Computed properties of Pd3CoSe2Te2 (P3m1)

The starting structure is that of PdTe (P6_3/mmc), with 1/4 of the Pd replaced by Co and 1/2 of the Te replaced by Se in one ordered arrangement.

The geometry is from PBE (VASP, 450 eV cutoff) under symmetry constraints. Single-point runs followed with r2SCAN+rVV10 (VASP). Values from the machine-learned potential MACE-MPA-0 follow a separate relaxation.

Computing times, on virtual CPUs of a shared server
Method | k-points | One run
PBE (VASP) | 10×10×3 | 3.5 min on 1 CPU
r2SCAN+rVV10 (VASP) | 10×10×3 | 11 min on 2 CPUs
MACE-MPA-0 | n/a | under 1 s on 1 CPU
One run is the wall time to compute the 8-atom cell from scratch, at fixed geometry with those k-points, plus any analysis of its bands, orbitals and charges, which differs between methods.

The density of states is a broadened average over interpolated bands, and can be 20% or more from the value at the Fermi level itself. The properties listed below are for a state with no moment on Co.

Formation energy (eV/atom): PBE gives −0.232, MACE-MPA-0 gives −0.258
Volume per atom (Å³): PBE gives 19.40, MACE-MPA-0 gives 19.60
Density of states at E_F (states/eV per atom): PBE gives 0.73, r2SCAN+rVV10 gives 0.66

It has no band gap in PBE, and the states at the Fermi level are mainly Pd d and Co d.

At 0 K, MACE-MPA-0 finds almost no stiffness against one strain.

The crystal is trigonal, P3m1 (No. 156), with a = 3.977 Å, c = 11.333 Å. Its sites are Co 1a (0, 0, 0.2536); Se 1c (2/3, 1/3, 0.3498), 1c (2/3, 1/3, 0.8769); Pd 1a (0, 0, 0.0075), 1a (0, 0, 0.4908), 1a (0, 0, 0.7543); Te 1b (1/3, 2/3, 0.1448), 1b (1/3, 2/3, 0.6223).